Relaxed structures: CaPbHfTiO6

In CaPbHfTiO6 at 6 GPa, every Ca atom was replaced by Mg, Sr or Ba. Each began in the structure of CaPbHfTiO6, and the atoms and the lattice relaxed at 6 GPa within its symmetry.

CaPbHfTiO6 (Pm), at 6 GPa, relaxed in r2SCAN (VASP):
{"group": "Pm", "cell": {"a": 3.946, "b": 3.931, "c": 8.053, "beta": 90.49}, "sites": [["Ca", "1a", 0.9397, 0, 0.5247], ["Hf", "1b", 0.4576, 0.5, 0.7578], ["O", "1a", 0.4588, 0, 0.7101], ["O", "1a", 0.4868, 0, 0.248], ["O", "1b", 0.4726, 0.5, 0.4859], ["O", "1b", 0.4838, 0.5, 0.0056], ["O", "1b", 0.9596, 0.5, 0.7112], ["O", "1b", 0.9734, 0.5, 0.248], ["Pb", "1a", 0.9329, 0, 0.0432], ["Ti", "1b", 0.4543, 0.5, 0.2656]]}

CaPbHfTiO6 (Pm), at 6 GPa, relaxed in PBEsol (VASP):
{"group": "Pm", "cell": {"a": 3.917, "b": 3.91, "c": 8.06, "beta": 90.35}, "sites": [["Ca", "1a", 0.9466, 0, 0.5274], ["Hf", "1b", 0.4592, 0.5, 0.7595], ["O", "1a", 0.4585, 0, 0.707], ["O", "1a", 0.4787, 0, 0.247], ["O", "1b", 0.4686, 0.5, 0.486], ["O", "1b", 0.4753, 0.5, 0.006], ["O", "1b", 0.9599, 0.5, 0.7076], ["O", "1b", 0.9691, 0.5, 0.2467], ["Pb", "1a", 0.946, 0, 0.0459], ["Ti", "1b", 0.4578, 0.5, 0.2668]]}

MgPbHfTiO6 (Amm2), at 6 GPa, relaxed in r2SCAN (VASP):
{"group": "Amm2", "cell": {"a": 3.584, "b": 3.924, "c": 18.425}, "sites": [["Hf", "2b", 0.5, 0, 0.35], ["Mg", "2a", 0, 0, 0.7538], ["O", "2a", 0, 0, 0.2956], ["O", "2a", 0, 0, 0.5708], ["O", "2b", 0.5, 0, 0.0774], ["O", "2b", 0.5, 0, 0.4533], ["O", "2b", 0.5, 0, 0.6961], ["O", "2b", 0.5, 0, 0.8324], ["Pb", "2a", 0, 0, 0.9897], ["Ti", "2b", 0.5, 0, 0.6005]]}

MgPbHfTiO6 (Amm2), at 6 GPa, relaxed in PBEsol (VASP):
{"group": "Amm2", "cell": {"a": 3.586, "b": 3.92, "c": 18.213}, "sites": [["Hf", "2b", 0.5, 0, 0.3508], ["Mg", "2a", 0, 0, 0.753], ["O", "2a", 0, 0, 0.2962], ["O", "2a", 0, 0, 0.5705], ["O", "2b", 0.5, 0, 0.0769], ["O", "2b", 0.5, 0, 0.4555], ["O", "2b", 0.5, 0, 0.6956], ["O", "2b", 0.5, 0, 0.8331], ["Pb", "2a", 0, 0, 0.989], ["Ti", "2b", 0.5, 0, 0.5989]]}

SrPbHfTiO6 (Pm), at 6 GPa, relaxed in r2SCAN (VASP):
{"group": "Pm", "cell": {"a": 4.001, "b": 3.976, "c": 7.996, "beta": 90.13}, "sites": [["Hf", "1b", 0.4586, 0.5, 0.7567], ["O", "1a", 0.4715, 0, 0.7266], ["O", "1a", 0.4831, 0, 0.2481], ["O", "1b", 0.4705, 0.5, 0.487], ["O", "1b", 0.4961, 0.5, 0.0087], ["O", "1b", 0.9637, 0.5, 0.7252], ["O", "1b", 0.9756, 0.5, 0.2507], ["Pb", "1a", 0.9076, 0, 0.0303], ["Sr", "1a", 0.9521, 0, 0.5067], ["Ti", "1b", 0.4408, 0.5, 0.2599]]}

SrPbHfTiO6 (Pm), at 6 GPa, relaxed in PBEsol (VASP):
{"group": "Pm", "cell": {"a": 3.974, "b": 3.951, "c": 7.998, "beta": 90.16}, "sites": [["Hf", "1b", 0.4596, 0.5, 0.7588], ["O", "1a", 0.4684, 0, 0.7212], ["O", "1a", 0.4811, 0, 0.2478], ["O", "1b", 0.4694, 0.5, 0.4868], ["O", "1b", 0.493, 0.5, 0.0092], ["O", "1b", 0.9632, 0.5, 0.7218], ["O", "1b", 0.9726, 0.5, 0.2498], ["Pb", "1a", 0.9164, 0, 0.0343], ["Sr", "1a", 0.9528, 0, 0.5086], ["Ti", "1b", 0.443, 0.5, 0.2616]]}
